Relaxed structures: C10H10Cl4N2Pt

Hydrostatic pressure was applied to C10H10Cl4N2Pt. The atoms and the lattice relaxed at each pressure.

C10H10Cl4N2Pt (C2/m), relaxed in r2SCAN+rVV10+SOC:
{"group": "C2/m", "cell": {"a": 10.112, "b": 11.698, "c": 6.717, "beta": 129.55}, "sites": [["C", "4i", 0.0443, 0, 0.1392], ["C", "8j", 0.088, 0.1024, 0.2759], ["C", "8j", 0.1738, 0.1004, 0.5372], ["Cl", "8j", 0.1132, 0.3605, 0.8131], ["H", "4i", 0.2197, 0.5, 0.1439], ["H", "8j", 0.0543, 0.185, 0.1834], ["H", "8j", 0.2079, 0.1764, 0.6531], ["N", "4i", 0.2144, 0, 0.6597], ["Pt", "2d", 0, 0.5, 0.5]]}

C10H10Cl4N2Pt (C2/m), relaxed in HSE06+D3(BJ):
{"group": "C2/m", "cell": {"a": 10.293, "b": 11.613, "c": 6.643, "beta": 128.7}, "sites": [["C", "4i", 0.0447, 0, 0.1401], ["C", "8j", 0.088, 0.1028, 0.2768], ["C", "8j", 0.174, 0.1006, 0.5386], ["Cl", "8j", 0.1132, 0.3604, 0.8127], ["H", "4i", 0.219, 0.5, 0.1421], ["H", "8j", 0.0537, 0.1859, 0.1842], ["H", "8j", 0.2079, 0.1771, 0.6549], ["N", "4i", 0.215, 0, 0.661], ["Pt", "2d", 0, 0.5, 0.5]]}

C10H10Cl4N2Pt (C2/m), at 1.5 GPa, relaxed in r2SCAN+rVV10+SOC:
{"group": "C2/m", "cell": {"a": 9.774, "b": 11.514, "c": 6.657, "beta": 129.7}, "sites": [["C", "4i", 0.0446, 0, 0.1397], ["C", "8j", 0.0889, 0.104, 0.277], ["C", "8j", 0.1753, 0.102, 0.54], ["Cl", "8j", 0.1124, 0.3587, 0.8145], ["H", "4i", 0.2179, 0.5, 0.1392], ["H", "8j", 0.0551, 0.1877, 0.1834], ["H", "8j", 0.2091, 0.1791, 0.6566], ["N", "4i", 0.2158, 0, 0.6631], ["Pt", "2d", 0, 0.5, 0.5]]}

C10H10Cl4N2Pt (C2/m), at 1.5 GPa, relaxed in HSE06+D3(BJ):
{"group": "C2/m", "cell": {"a": 9.888, "b": 11.448, "c": 6.622, "beta": 129.46}, "sites": [["C", "4i", 0.0447, 0, 0.1406], ["C", "8j", 0.0884, 0.1043, 0.2776], ["C", "8j", 0.1752, 0.1021, 0.5412], ["Cl", "8j", 0.1128, 0.3589, 0.8146], ["H", "4i", 0.2169, 0.5, 0.1374], ["H", "8j", 0.0536, 0.1883, 0.1837], ["H", "8j", 0.209, 0.1795, 0.658], ["N", "4i", 0.2165, 0, 0.6643], ["Pt", "2d", 0, 0.5, 0.5]]}

C10H10Cl4N2Pt (C2/m), at 3 GPa, relaxed in r2SCAN+rVV10+SOC:
{"group": "C2/m", "cell": {"a": 9.548, "b": 11.388, "c": 6.616, "beta": 129.94}, "sites": [["C", "4i", 0.0447, 0, 0.1402], ["C", "8j", 0.0895, 0.1051, 0.278], ["C", "8j", 0.1762, 0.1031, 0.5423], ["Cl", "8j", 0.1122, 0.3575, 0.8157], ["H", "4i", 0.2169, 0.5, 0.1353], ["H", "8j", 0.0558, 0.1895, 0.1834], ["H", "8j", 0.2098, 0.181, 0.6594], ["N", "4i", 0.2167, 0, 0.6659], ["Pt", "2d", 0, 0.5, 0.5]]}

C10H10Cl4N2Pt (C2/m), at 3 GPa, relaxed in HSE06+D3(BJ):
{"group": "C2/m", "cell": {"a": 9.624, "b": 11.322, "c": 6.578, "beta": 129.67}, "sites": [["C", "4i", 0.0449, 0, 0.141], ["C", "8j", 0.0891, 0.1054, 0.2786], ["C", "8j", 0.1764, 0.1032, 0.5436], ["Cl", "8j", 0.1127, 0.3577, 0.8159], ["H", "4i", 0.2154, 0.5, 0.1335], ["H", "8j", 0.0543, 0.1901, 0.1837], ["H", "8j", 0.2101, 0.1814, 0.661], ["N", "4i", 0.2177, 0, 0.6671], ["Pt", "2d", 0, 0.5, 0.5]]}

C10H10Cl4N2Pt (C2/m), at 6 GPa, relaxed in r2SCAN+rVV10+SOC:
{"group": "C2/m", "cell": {"a": 9.251, "b": 11.212, "c": 6.571, "beta": 130.69}, "sites": [["C", "4i", 0.0449, 0, 0.141], ["C", "8j", 0.0902, 0.1066, 0.2794], ["C", "8j", 0.1776, 0.1047, 0.5463], ["Cl", "8j", 0.1129, 0.3558, 0.8178], ["H", "4i", 0.2146, 0.5, 0.1287], ["H", "8j", 0.0565, 0.1919, 0.1832], ["H", "8j", 0.2109, 0.1837, 0.6642], ["N", "4i", 0.2185, 0, 0.6706], ["Pt", "2d", 0, 0.5, 0.5]]}

C10H10Cl4N2Pt (C2/m), at 6 GPa, relaxed in HSE06+D3(BJ):
{"group": "C2/m", "cell": {"a": 9.283, "b": 11.145, "c": 6.523, "beta": 130.27}, "sites": [["C", "4i", 0.0452, 0, 0.1419], ["C", "8j", 0.0901, 0.1069, 0.2801], ["C", "8j", 0.178, 0.1048, 0.5476], ["Cl", "8j", 0.1131, 0.356, 0.8179], ["H", "4i", 0.2136, 0.5, 0.1269], ["H", "8j", 0.0553, 0.1927, 0.1835], ["H", "8j", 0.2113, 0.1841, 0.6659], ["N", "4i", 0.2193, 0, 0.6718], ["Pt", "2d", 0, 0.5, 0.5]]}
